AgCdAs (F-43m)

AgCdAs was modelled from AgZnAs (F-43m) by replacing Zn by Cd.

r2SCAN: meta-GGA DFT (VASP), gave the structure
PBEsol: plane-wave DFT (VASP), relaxed for itself
PET-OMat-S: machine-learned potential, relaxed for itself
LAK: meta-GGA DFT (VASP), relaxed for itself

Computing times, on virtual CPUs of a shared Intel Xeon server
Method | k-points | One run
r2SCAN (VASP) | 11×11×11 | not given
r2SCAN (GPAW) | 11×11×11 | 2 min on 2 CPUs
PBEsol (VASP) | 11×11×11 | not given
LAK (VASP) | 11×11×11 | not given
PET-OMat-S | n/a | under 1 s on 1 CPU
One run is the wall time to compute the 3-atom cell from scratch, at fixed geometry with those k-points, plus any analysis of its bands, orbitals and charges, which differs between methods.

The density of states is a broadened average over interpolated bands, and can be 20% or more from the value at the Fermi level itself.

The crystal is cubic (F-43m). Its primitive cell in fractional coordinates:
a, b, c = 4.541, 4.541, 4.541 Å; α, β, γ = 60°, 60°, 60°
Cd 0.25 0.25 0.25
As 0 0 0
Ag 0.75 0.75 0.75

Property | Method and value
Formation energy (eV/atom) | r2SCAN gives −0.035, PBEsol gives 0.041, PET-OMat-S gives 0.018, LAK gives −0.061
Volume per atom (Å³) | r2SCAN gives 22.07, PBEsol gives 21.35, PET-OMat-S gives 22.71, LAK gives 23.65
Bulk modulus (GPa) | PBEsol gives 72, PET-OMat-S gives 56
Density of states at E_F (states/eV per atom) | r2SCAN gives 0.09, PBEsol gives 0.14, LAK gives 0.06
Shear modulus (GPa) | PET-OMat-S gives 6
Debye temperature from elasticity (K) | PET-OMat-S gives 110
Highest phonon at Γ (cm⁻¹) | PBEsol gives 123, PET-OMat-S gives 106

It has no band gap in r2SCAN, and the states at the Fermi level are mainly As p and Ag d. Local-orbital LDA in the program CP2K disagrees on the Debye temperature from elasticity, giving 159 K.

At 0 K, PBEsol finds no imaginary vibration at the zone centre, though PET-OMat-S finds a vibration that is very soft or unstable.